Relaxed structures: MgZn3Sn2O8

One point defect at a time was put into MgZn3Sn2O8: O vacancy (next to 1 Sn and 3 Zn); Zn vacancy (6-fold site). The perfect cell has 28 atoms. Its lattice was held, and the atoms relaxed.

MgZn3Sn2O8 (Imm2), relaxed in r2SCAN+D3(BJ):
{"group": "Imm2", "cell": {"a": 5.998, "b": 6.214, "c": 8.649}, "sites": [["Mg", "2b", 0, 0.5, 0.8624], ["O", "4c", 0.2328, 0, 0.5001], ["O", "4c", 0.2339, 0.5, 0.4989], ["O", "4d", 0, 0.2345, 0.7345], ["O", "4d", 0, 0.2669, 0.2648], ["Sn", "4d", 0, 0.2495, 0.5003], ["Zn", "2a", 0, 0, 0.1406], ["Zn", "4c", 0.2484, 0, 0.7499]]}

A neutral O vacancy (next to 1 Sn and 3 Zn) in MgZn3Sn2O8 (Imm2), 28-atom cell, relaxed in r2SCAN:
27
Lattice="-6.0194 0 0 0 -6.2287 0 0 0 8.6809" pbc="T T T"
O -4.422 -6.205 0.028
O -1.597 -6.205 0.028
Sn -3.01 -4.656 0.037
O -4.423 -3.117 0.045
O -1.597 -3.117 0.045
Zn 0 -0.138 1.194
O -3.01 -1.606 2.005
O -3.01 -4.543 2.08
Zn -4.441 -3.034 2.244
Zn -1.579 -3.034 2.244
O 0 -1.739 2.327
Mg -3.01 -0.012 3.184
Sn 0 -4.745 4.057
O -4.573 -3.091 4.324
O -1.446 -3.091 4.324
Sn 0 -1.609 4.429
O -4.596 -0.093 4.358
O -1.423 -0.093 4.358
Zn -3.01 -3.091 5.565
O 0 -4.752 6.199
O 0 -1.459 6.445
Zn -4.537 -6.162 6.461
Zn -1.482 -6.162 6.461
O -3.01 -4.746 6.682
O -3.01 -1.416 6.651
Mg 0 -3.173 7.447
Sn -3.01 -1.551 8.654

A neutral O vacancy (next to 1 Sn and 3 Zn) in MgZn3Sn2O8 (Imm2), 28-atom cell, relaxed in PBEsol:
27
Lattice="-6.0212 0 0 0 -6.2374 0 0 0 8.6853" pbc="T T T"
O -4.431 -6.214 0.025
O -1.59 -6.214 0.025
Sn -3.011 -4.661 0.038
O -4.431 -3.122 0.051
O -1.59 -3.122 0.051
Zn 0 -0.157 1.188
O -3.011 -1.611 2.008
O -3.011 -4.544 2.086
Zn -4.439 -3.037 2.246
Zn -1.582 -3.037 2.246
O 0 -1.75 2.324
Mg -3.011 -0.011 3.18
Sn 0 -4.75 4.058
O -4.565 -3.094 4.328
O -1.456 -3.094 4.328
Sn 0 -1.61 4.434
O -4.594 -0.091 4.362
O -1.427 -0.091 4.362
Zn -3.011 -3.092 5.574
O 0 -4.763 6.204
Zn -4.54 -6.169 6.464
Zn -1.481 -6.169 6.464
O 0 -1.453 6.457
O -3.011 -1.412 6.645
O -3.011 -4.753 6.68
Mg 0 -3.18 7.446
Sn -3.011 -1.555 8.655

A neutral O vacancy (next to 1 Sn and 3 Zn) in MgZn3Sn2O8 (Imm2), 28-atom cell, relaxed in r2SCAN+D3(BJ):
27
Lattice="-5.9976 0 0 0 -6.2136 0 0 0 8.6488" pbc="T T T"
O -4.412 -6.188 0.028
O -1.586 -6.188 0.028
Sn -2.999 -4.646 0.036
O -4.409 -3.11 0.046
O -1.588 -3.11 0.046
Zn 0 -0.086 1.228
O -2.999 -1.6 2.001
O -2.999 -4.532 2.076
Zn -4.429 -3.025 2.225
Zn -1.569 -3.025 2.225
O 0 -1.728 2.316
Mg -2.999 -0.01 3.171
Sn 0 -4.742 4.035
O -4.559 -3.097 4.3
O -1.439 -3.097 4.3
O -4.577 -0.096 4.344
O -1.42 -0.096 4.344
Sn 0 -1.611 4.411
Zn -2.999 -3.089 5.54
O 0 -4.739 6.175
Zn -4.524 -6.148 6.442
Zn -1.474 -6.148 6.442
O 0 -1.46 6.423
O -2.999 -1.417 6.621
O -2.999 -4.736 6.653
Mg 0 -3.167 7.422
Sn -2.999 -1.544 8.622

A neutral Zn vacancy (6-fold site) in MgZn3Sn2O8 (Imm2), 28-atom cell, spin-polarized, relaxed in r2SCAN:
27
Lattice="-6.0194 0 0 0 -6.2287 0 0 0 8.6809" pbc="T T T"
Sn -3.06 -4.646 0.033
Sn -3.06 -1.583 0.033
O -4.44 0 0.053
Zn -0.104 0 1.156
O -2.825 -4.627 2.05
O -2.825 -1.602 2.05
Zn -1.523 -3.114 2.171
O -0.187 -4.623 2.283
O -0.187 -1.606 2.283
Mg -2.91 0 3.2
Sn -5.969 -4.657 4.319
Sn -5.969 -1.571 4.319
O -4.595 0 4.282
O -4.629 -3.114 4.438
O -1.376 -3.114 4.374
O -1.344 0 4.411
Zn -3.009 -3.114 5.557
O -6 -4.806 6.384
O -6 -1.423 6.384
Zn -4.519 0 6.511
Zn -1.495 0 6.51
O -3.022 -4.81 6.631
O -3.022 -1.419 6.631
Mg -0.008 -3.114 7.485
O -4.392 -3.114 8.569
O -1.638 -3.114 8.644
O -1.66 0 8.604

A neutral Zn vacancy (6-fold site) in MgZn3Sn2O8 (Imm2), 28-atom cell, spin-polarized, relaxed in PBEsol:
27
Lattice="-6.0212 0 0 0 -6.2374 0 0 0 8.6853" pbc="T T T"
Sn -3.066 -4.652 0.039
Sn -3.066 -1.586 0.039
O -4.458 0 0.049
Zn -0.112 0 1.178
O -2.833 -4.619 2.053
O -2.833 -1.619 2.053
Zn -1.519 -3.119 2.167
O -0.175 -4.62 2.279
O -0.175 -1.618 2.279
Mg -2.908 0 3.187
Sn -5.968 -4.665 4.315
Sn -5.968 -1.573 4.315
O -4.586 0 4.293
O -1.382 -3.119 4.382
O -1.348 0 4.415
O -4.624 -3.119 4.464
Zn -3.006 -3.119 5.573
O -6.004 -4.827 6.393
O -6.004 -1.41 6.393
Zn -4.52 0 6.513
Zn -1.494 0 6.513
O -3.019 -4.827 6.626
O -3.019 -1.411 6.626
Mg -0.013 -3.119 7.474
O -4.399 -3.119 8.555
O -1.636 -3.119 8.645
O -1.654 0 8.608

A neutral Zn vacancy (6-fold site) in MgZn3Sn2O8 (Imm2), 28-atom cell, spin-polarized, relaxed in r2SCAN+D3(BJ):
27
Lattice="-5.9976 0 0 0 -6.2136 0 0 0 8.6488" pbc="T T T"
Sn -3.054 -4.634 0.037
Sn -3.054 -1.579 0.037
O -4.431 0 0.049
Zn -0.105 0 1.152
O -2.823 -4.612 2.05
O -2.823 -1.601 2.05
Zn -1.517 -3.107 2.164
O -0.178 -4.607 2.267
O -0.178 -1.606 2.267
Mg -2.898 0 3.189
Sn -5.942 -4.646 4.298
Sn -5.942 -1.568 4.298
O -4.572 0 4.27
O -4.604 -3.107 4.417
O -1.37 -3.107 4.356
O -1.337 0 4.392
Zn -2.994 -3.107 5.537
O -5.978 -4.794 6.363
O -5.978 -1.42 6.363
Zn -4.502 0 6.487
Zn -1.49 0 6.486
O -3.01 -4.798 6.604
O -3.01 -1.416 6.604
Mg -0.013 -3.107 7.457
O -4.385 -3.107 8.541
O -1.634 -3.107 8.614
O -1.656 0 8.574
